Relaxed structures: Mg4Se3Te

One point defect at a time was put into Mg4Se3Te: Se vacancy (site 2 of 3); Te vacancy. The perfect cell has 32 atoms. Its lattice was held, and the atoms relaxed.

A neutral Se vacancy (site 2 of 3) in Mg4Se3Te (P3m1), 32-atom cell, relaxed in PBEsol (VASP):
{"group": "P3m1", "cell": {"a": 8.608, "c": 13.872}, "sites": [["Mg", "1a", 0, 0, 0.5516], ["Mg", "1a", 0, 0, 0.9952], ["Mg", "1c", "2/3", "1/3", 0.2282], ["Mg", "1c", "2/3", "1/3", 0.7544], ["Mg", "3d", 0.0032, 0.5016, 0.9909], ["Mg", "3d", 0.1596, 0.3192, 0.745], ["Mg", "3d", 0.1659, 0.3317, 0.2391], ["Mg", "3d", 0.5003, 0.0007, 0.5122], ["Se", "1a", 0, 0, 0.1807], ["Se", "1c", "2/3", "1/3", 0.9407], ["Se", "3d", 0.0045, 0.5022, 0.1785], ["Se", "3d", 0.1644, 0.3288, 0.9324], ["Se", "3d", 0.5007, 0.0013, 0.6985], ["Te", "1c", "2/3", "1/3", 0.4298], ["Te", "3d", 0.1588, 0.3177, 0.4431]]}

A neutral Te vacancy in Mg4Se3Te (P3m1), 32-atom cell, relaxed in PBEsol (VASP):
{"group": "P3m1", "cell": {"a": 8.608, "c": 13.872}, "sites": [["Mg", "1a", 0, 0, 0.1651], ["Mg", "1a", 0, 0, 0.7633], ["Mg", "1b", "1/3", "2/3", 0.5081], ["Mg", "1b", "1/3", "2/3", 0.9959], ["Mg", "3d", 0.0049, 0.5024, 0.2451], ["Mg", "3d", 0.2665, 0.1333, 0.5119], ["Mg", "3d", 0.3483, 0.1741, 0.9953], ["Mg", "3d", 0.5, 0, 0.7481], ["Se", "1a", 0, 0, 0.9575], ["Se", "1b", "1/3", "2/3", 0.1824], ["Se", "1b", "1/3", "2/3", 0.6962], ["Se", "3d", 0.0027, 0.5013, 0.9364], ["Se", "3d", 0.3263, 0.1632, 0.7007], ["Se", "3d", 0.3411, 0.1706, 0.1826], ["Te", "3d", 0.5074, 0.0148, 0.4456]]}
